Relaxed structures: NbNiSi

The amount of Co in NbNiSi was varied, by putting it in place of one Ni atom in cells of 24 and 12 atoms. In each cell the atoms and the lattice relaxed.

Co substituting for Ni in NbNiSi (F-43m), 12.5% Co, relaxed in LDA (VASP):
{"group": "F-43m", "cell": {"a": 11.146}, "sites": [["Co", "4a", 0, 0, 0], ["Nb", "16e", 0.1229, 0.1229, 0.1229], ["Nb", "16e", 0.1248, 0.1248, 0.6248], ["Ni", "4b", 0, 0, 0.5], ["Ni", "24g", 0.0013, 0.25, 0.25], ["Si", "16e", 0.1254, 0.1254, 0.8746], ["Si", "16e", 0.1255, 0.1255, 0.3745]]}

Co substituting for Ni in NbNiSi (F-43m), 25% Co, relaxed in LDA (VASP):
{"group": "P-43m", "cell": {"a": 5.569}, "sites": [["Co", "1a", 0, 0, 0], ["Nb", "4e", 0.246, 0.246, 0.754], ["Ni", "3c", 0, 0.5, 0.5], ["Si", "4e", 0.2515, 0.2515, 0.2515]]}
